Relaxed structures: MgCd4Zn3S8

In MgCd4Zn3S8, one Cd atom in 8 (site 3 of 4) was replaced by In or Hg. All runs used one cell of 32 atoms, in which the atoms and the lattice relaxed.

MgCd4Zn3S8 (Pm), relaxed in r2SCAN:
{"group": "Pm", "cell": {"a": 5.644, "b": 3.986, "c": 16.158, "beta": 90.0}, "sites": [["Cd", "1a", 0.9978, 0, 0.7628], ["Cd", "1a", 0.9999, 0, 0.4938], ["Cd", "1b", 0.4964, 0.5, 0.3598], ["Cd", "1b", 0.4991, 0.5, 0.6305], ["Mg", "1a", 0.998, 0, 0.0061], ["S", "1a", 0.7267, 0, 0.8877], ["S", "1a", 0.7272, 0, 0.1261], ["S", "1a", 0.7717, 0, 0.628], ["S", "1a", 0.7718, 0, 0.3591], ["S", "1b", 0.2252, 0.5, 0.2342], ["S", "1b", 0.2534, 0.5, 0.0036], ["S", "1b", 0.2724, 0.5, 0.7656], ["S", "1b", 0.2725, 0.5, 0.4955], ["Zn", "1a", 0.9945, 0, 0.2379], ["Zn", "1b", 0.4939, 0.5, 0.1228], ["Zn", "1b", 0.4994, 0.5, 0.8862]]}

MgCd4Zn3S8 (Pm), relaxed in PBEsol:
{"group": "Pm", "cell": {"a": 5.618, "b": 3.958, "c": 16.003, "beta": 90.01}, "sites": [["Cd", "1a", 0.0002, 0, 0.494], ["Cd", "1a", 0.9983, 0, 0.7621], ["Cd", "1b", 0.4967, 0.5, 0.3605], ["Cd", "1b", 0.4996, 0.5, 0.6302], ["Mg", "1a", 0.9985, 0, 0.006], ["S", "1a", 0.7263, 0, 0.8865], ["S", "1a", 0.7265, 0, 0.1269], ["S", "1a", 0.7702, 0, 0.6277], ["S", "1a", 0.7704, 0, 0.3598], ["S", "1b", 0.2252, 0.5, 0.235], ["S", "1b", 0.2565, 0.5, 0.0035], ["S", "1b", 0.271, 0.5, 0.7648], ["S", "1b", 0.271, 0.5, 0.4957], ["Zn", "1a", 0.9951, 0, 0.2385], ["Zn", "1b", 0.4946, 0.5, 0.1234], ["Zn", "1b", 0.5, 0.5, 0.8854]]}

In substituting for Cd (site 3 of 4) in MgCd4Zn3S8 (Pm), 1 in 8, relaxed in r2SCAN:
32
Lattice="-5.628 3.9803 -0.0021 5.628 3.9803 0.0021 -0.006 -3.9803 -16.365" pbc="T T T"
S -4.105 0.003 -14.552
Zn -2.818 1.99 -14.608
S 1.523 -0.003 -14.55
Zn 2.808 1.99 -14.503
S -1.52 1.99 -12.67
Cd 0.017 -0.016 -12.509
S 4.064 1.99 -12.524
Cd 0.017 3.996 -12.509
S 1.265 -0.03 -10.277
In -2.689 1.99 -10.315
Cd 2.81 1.99 -10.316
S 1.265 4.011 -10.277
S 4.069 1.99 -8.118
Cd 0.002 -0.009 -8.049
S -1.544 1.99 -7.978
Cd 0.002 3.989 -8.049
S 1.27 -0.001 -5.855
Cd 2.831 1.99 -5.896
S 1.27 3.981 -5.855
Cd -2.797 1.99 -5.771
Zn 0.028 -0.003 -3.881
Zn 0.028 3.983 -3.881
S -1.279 5.97 -3.855
S -1.258 1.99 -3.759
S -4.098 3.977 -2.067
S 1.53 3.984 -2.065
Zn -2.78 1.99 -1.972
Zn 2.842 1.99 -2.048
Mg 0.011 0 -0.116
Mg 0.011 3.98 -0.116
S -1.427 5.97 -0.132
S -1.431 1.99 -0.038

In substituting for Cd (site 3 of 4) in MgCd4Zn3S8 (Pm), 1 in 8, relaxed in PBEsol:
32
Lattice="-5.6121 3.9561 -0.0011 5.6121 3.9561 0.0011 -0.0034 -3.9561 -16.1803" pbc="T T T"
S -4.086 0.002 -14.366
S 1.526 -0.002 -14.365
Zn -2.813 1.978 -14.421
Zn 2.801 1.978 -14.328
S -1.509 1.978 -12.495
Cd 0.016 -0.016 -12.357
S 4.066 1.978 -12.373
Cd 0.016 3.972 -12.357
S 1.265 -0.015 -10.156
In -2.714 1.978 -10.196
Cd 2.81 1.978 -10.195
S 1.265 3.971 -10.156
Cd 0.002 -0.011 -7.958
S 4.071 1.978 -8.026
Cd 0.002 3.967 -7.958
S -1.526 1.978 -7.913
S 1.279 -0.001 -5.799
Cd 2.822 1.978 -5.837
S 1.279 3.957 -5.799
Cd -2.789 1.978 -5.729
Zn 0.026 -0.003 -3.847
Zn 0.026 3.959 -3.847
S -1.272 5.934 -3.821
S -1.254 1.978 -3.736
S -4.08 3.953 -2.055
S 1.532 3.959 -2.053
Zn -2.775 1.978 -1.963
Zn 2.831 1.978 -2.033
Mg 0.009 0 -0.113
Mg 0.009 3.956 -0.113
S -1.439 5.934 -0.121
S -1.442 1.978 -0.038

Hg substituting for Cd (site 3 of 4) in MgCd4Zn3S8 (Pm), 1 in 8, relaxed in r2SCAN:
32
Lattice="-5.6488 3.9859 0.001 5.6488 3.9859 -0.001 0.0027 -3.9859 -16.1684" pbc="T T T"
S -4.104 0.001 -14.354
S 1.545 -0.001 -14.355
Zn -2.826 1.993 -14.342
Zn 2.829 1.993 -14.329
S -1.516 1.993 -12.411
S 4.106 1.993 -12.378
Cd 0.021 -0.013 -12.33
Cd 0.021 3.999 -12.33
S 1.284 0.005 -10.151
Hg -2.766 1.993 -10.209
Cd 2.828 1.993 -10.192
S 1.284 3.981 -10.151
Cd 0.003 -0.008 -7.982
S -1.528 1.993 -7.99
S 4.105 1.993 -8.011
Cd 0.003 3.994 -7.982
S 1.286 0.001 -5.802
Cd -2.812 1.993 -5.808
Cd 2.842 1.993 -5.819
S 1.286 3.985 -5.802
Zn 0.028 0 -3.844
S -1.275 1.993 -3.783
Zn 0.028 3.986 -3.844
S -1.275 5.979 -3.788
Zn -2.793 1.993 -1.983
Zn 2.856 1.993 -1.99
S -4.111 3.986 -2.038
S 1.538 3.986 -2.039
Mg 0.009 0.001 -0.1
S -1.435 1.993 -0.057
Mg 0.009 3.985 -0.1
S -1.433 5.979 -0.064

Hg substituting for Cd (site 3 of 4) in MgCd4Zn3S8 (Pm), 1 in 8, relaxed in PBEsol:
32
Lattice="-5.6223 3.9593 0.0014 5.6223 3.9593 -0.0014 0.0041 -3.9593 -16.0115" pbc="T T T"
S -4.08 0.001 -14.196
S 1.542 -0.001 -14.197
Zn -2.812 1.98 -14.188
Zn 2.814 1.98 -14.177
S -1.504 1.98 -12.273
Cd 0.017 -0.009 -12.202
S 4.098 1.98 -12.246
Cd 0.017 3.969 -12.202
Hg -2.772 1.98 -10.103
Cd 2.815 1.98 -10.089
S 1.285 0.008 -10.049
S 1.285 3.951 -10.049
Cd 0.001 -0.006 -7.906
S -1.514 1.98 -7.918
S 4.097 1.98 -7.936
Cd 0.001 3.965 -7.906
S 1.29 0.001 -5.757
Cd -2.798 1.98 -5.762
Cd 2.829 1.98 -5.772
S 1.29 3.959 -5.757
Zn 0.026 0 -3.816
S -1.267 1.98 -3.757
Zn 0.026 3.959 -3.816
S -1.267 5.939 -3.763
Zn -2.782 1.98 -1.973
Zn 2.84 1.98 -1.98
S -4.086 3.959 -2.03
S 1.537 3.959 -2.031
Mg 0.007 0.001 -0.097
S -1.444 1.98 -0.055
Mg 0.007 3.959 -0.097
S -1.442 5.939 -0.062
